Computed properties of Lu2PN2 (I4/mmm)

Lu2PN2 was derived from U2SbN2 (I4/mmm) by replacing Sb by P, then replacing U by Lu.

Structure relaxed by PBEsol in our DFT code. Relaxed separately: the hybrid HSE06 (our DFT code), the machine-learned potential MACE-MPA-0 and r2SCAN (VASP).

Computing times, on virtual CPUs of a shared AMD EPYC server
Method | k-points | One run
PBEsol (our DFT code) | 10×10×10 | 34 s on 1 CPU
r2SCAN (VASP) | 10×10×10 | not given
HSE06 (our DFT code) | 8×8×8 | 2.2 min on 4 CPUs
MACE-MPA-0 | n/a | under 1 s on 1 CPU
One run is the wall time to compute the 5-atom cell from scratch, at fixed geometry with those k-points, plus any analysis of its bands, orbitals and charges, which differs between methods.

The cell's proportions changed by 24% as it relaxed. A machine-learned potential finds that this structure, once disturbed, distorts and gains at least 304 meV per atom. The formation energy's elemental references include orthorhombic P. HSE06 tends to make a metal's bands too wide and its moments too large, so a GGA is often nearer to measurement. The density of states is a broadened average over interpolated bands, and can be 20% or more from the value at the Fermi level itself.

data_Lu2PN2
_symmetry_space_group_name_H-M 'I4/mmm'
_symmetry_Int_Tables_number 139
_cell_length_a 3.449
_cell_length_b 3.449
_cell_length_c 12.764
_cell_angle_alpha 90
_cell_angle_beta 90
_cell_angle_gamma 90
loop_
_atom_site_label
_atom_site_fract_x
_atom_site_fract_y
_atom_site_fract_z
N1 0 0.5 0.25
P1 0 0 0
Lu1 0 0 0.3585

Formation energy (eV/atom): PBEsol gives −0.763, HSE06 gives −0.556, MACE-MPA-0 gives −0.795
Volume per atom (Å³): PBEsol gives 15.19, HSE06 gives 15.77, MACE-MPA-0 gives 17.51, r2SCAN gives 15.79
Density of states at E_F (states/eV per atom): PBEsol gives 0.38, HSE06 gives 0.32, r2SCAN gives 0.37
Highest phonon at Γ (cm⁻¹): PBEsol gives 520, MACE-MPA-0 gives 531

It has no band gap in PBEsol. It has none in HSE06 either. r2SCAN in our DFT code has no result, as it didn't converge within the allowed steps.

At 0 K, PBEsol finds it unstable against strain, though LDA in our DFT code finds no imaginary vibration at the zone centre.